Relaxed structures: LaBiTi2O6

Hydrostatic pressure was applied to LaBiTi2O6. The atoms and the lattice relaxed at each pressure.

LaBiTi2O6 (P4/mmm), unstable to distortion according to a learned potential, relaxed in LAK (VASP):
{"group": "P4/mmm", "cell": {"a": 3.978, "c": 8.073}, "sites": [["Bi", "1a", 0, 0, 0], ["La", "1b", 0, 0, 0.5], ["O", "1c", 0.5, 0.5, 0], ["O", "1d", 0.5, 0.5, 0.5], ["O", "4i", 0, 0.5, 0.271], ["Ti", "2h", 0.5, 0.5, 0.2525]]}

LaBiTi2O6 (P4/mmm), at 4 GPa, relaxed in PBEsol (VASP):
{"group": "P4/mmm", "cell": {"a": 3.881, "c": 7.874}, "sites": [["Bi", "1a", 0, 0, 0], ["La", "1b", 0, 0, 0.5], ["O", "1c", 0.5, 0.5, 0], ["O", "1d", 0.5, 0.5, 0.5], ["O", "4i", 0, 0.5, 0.2688], ["Ti", "2h", 0.5, 0.5, 0.2524]]}

LaBiTi2O6 (P4/mmm), at 4 GPa, relaxed in LAK (VASP):
{"group": "P4/mmm", "cell": {"a": 3.951, "c": 8.012}, "sites": [["Bi", "1a", 0, 0, 0], ["La", "1b", 0, 0, 0.5], ["O", "1c", 0.5, 0.5, 0], ["O", "1d", 0.5, 0.5, 0.5], ["O", "4i", 0, 0.5, 0.27], ["Ti", "2h", 0.5, 0.5, 0.252]]}

LaBiTi2O6 (P4/mmm), at 8 GPa, relaxed in PBEsol (VASP):
{"group": "P4/mmm", "cell": {"a": 3.858, "c": 7.822}, "sites": [["Bi", "1a", 0, 0, 0], ["La", "1b", 0, 0, 0.5], ["O", "1c", 0.5, 0.5, 0], ["O", "1d", 0.5, 0.5, 0.5], ["O", "4i", 0, 0.5, 0.2679], ["Ti", "2h", 0.5, 0.5, 0.252]]}

LaBiTi2O6 (P4/mmm), at 8 GPa, relaxed in LAK (VASP):
{"group": "P4/mmm", "cell": {"a": 3.927, "c": 7.958}, "sites": [["Bi", "1a", 0, 0, 0], ["La", "1b", 0, 0, 0.5], ["O", "1c", 0.5, 0.5, 0], ["O", "1d", 0.5, 0.5, 0.5], ["O", "4i", 0, 0.5, 0.2692], ["Ti", "2h", 0.5, 0.5, 0.2515]]}

LaBiTi2O6 (P4/mmm), at 12 GPa, relaxed in PBEsol (VASP):
{"group": "P4/mmm", "cell": {"a": 3.837, "c": 7.774}, "sites": [["Bi", "1a", 0, 0, 0], ["La", "1b", 0, 0, 0.5], ["O", "1c", 0.5, 0.5, 0], ["O", "1d", 0.5, 0.5, 0.5], ["O", "4i", 0, 0.5, 0.2672], ["Ti", "2h", 0.5, 0.5, 0.2516]]}

LaBiTi2O6 (P4/mmm), at 12 GPa, relaxed in LAK (VASP):
{"group": "P4/mmm", "cell": {"a": 3.904, "c": 7.908}, "sites": [["Bi", "1a", 0, 0, 0], ["La", "1b", 0, 0, 0.5], ["O", "1c", 0.5, 0.5, 0], ["O", "1d", 0.5, 0.5, 0.5], ["O", "4i", 0, 0.5, 0.2685], ["Ti", "2h", 0.5, 0.5, 0.2512]]}
